SrAgZn2Ga (Imm2)

SrAgZn2Ga was derived from SrMgZn2Ga (Imm2) by replacing Mg by Ag.

How was it computed?
We optimised the atoms and lattice with plane-wave r2SCAN in our DFT code, keeping the symmetry. For comparison we relaxed it with PBEsol (our DFT code).

Computing times, on virtual CPUs of a shared AMD EPYC server
Method | k-points | One run
r2SCAN (our DFT code) | 9×9×9 | 92 s on 1 CPU
PBEsol (our DFT code) | 9×9×9 | 62 s on 1 CPU
r2SCAN+SOC (our DFT code) | 9×9×9 | 1.9 min on 2 CPUs
HSE06 (our DFT code) | 7×7×7 | 70 s on 4 CPUs
HISS (our DFT code) | 7×7×7 | 76 s on 4 CPUs
One run is the wall time to compute the 5-atom cell from scratch, at fixed geometry with those k-points, plus any analysis of its bands, orbitals and charges, which differs between methods.

The plasma energy is the unscreened one, from the bands' slopes on the Fermi surface, which was sampled on a fine grid of its own, and not on the k-mesh. It is not the plasmon's energy, which is shifted by transitions between bands. Among metals that have been measured, Drude fits to optical data mostly come within 10% of such values for simple and noble metals. They are up to about 40% lower for transition metals and their compounds, and lower still for strongly correlated ones. The mean over directions is a root mean square. The product ρλ of resistivity and mean free path follows from the Fermi surface alone, which was sampled on a fine grid of its own, and not on the k-mesh. It assumes one mean free path λ for all electrons, and gives neither ρ nor λ by itself. The smaller it is, the less resistivity a thin film's or wire's surfaces add. As a guide to real films it is rough: among metals that have been measured, fits to resistivity against thickness match it for some, and are larger for most, at times tenfold. The mean over directions is a harmonic one.

Where are the atoms?
data_SrAgZn2Ga
_symmetry_space_group_name_H-M 'Imm2'
_symmetry_Int_Tables_number 44
_cell_length_a 4.528
_cell_length_b 4.581
_cell_length_c 10.127
_cell_angle_alpha 90
_cell_angle_beta 90
_cell_angle_gamma 90
loop_
_atom_site_label
_atom_site_fract_x
_atom_site_fract_y
_atom_site_fract_z
Ag1 0.5 0 0.2482
Zn1 0 0 0.3773
Zn2 0 0.5 0.2509
Ga1 0 0 0.6262
Sr1 0 0 0.0015

What is known of its stability?
At 0 K, PBEsol in the program VASP finds no imaginary vibration at the zone centre, though the machine-learned potential PET-OMAD-S finds a vibration that is very soft or unstable.

What does the calculation predict?
Property | Method and value
Formation energy (eV/atom) | r2SCAN gives −0.292, PBEsol gives −0.267
Volume per atom (Å³) | r2SCAN gives 21.01, PBEsol gives 20.44
Drude plasma energy (mean over directions), in eV | r2SCAN gives 5.28, PBEsol gives 5.33
Resistivity times mean free path, ρλ (mean over directions), in 10⁻¹⁶ Ω m² | r2SCAN gives 14.3, PBEsol gives 13.3

It has no band gap in r2SCAN. It has none in HSE06 or HISS either. SOGGA11 in the program VASP disagrees on the volume per atom, giving 23.21 Å³.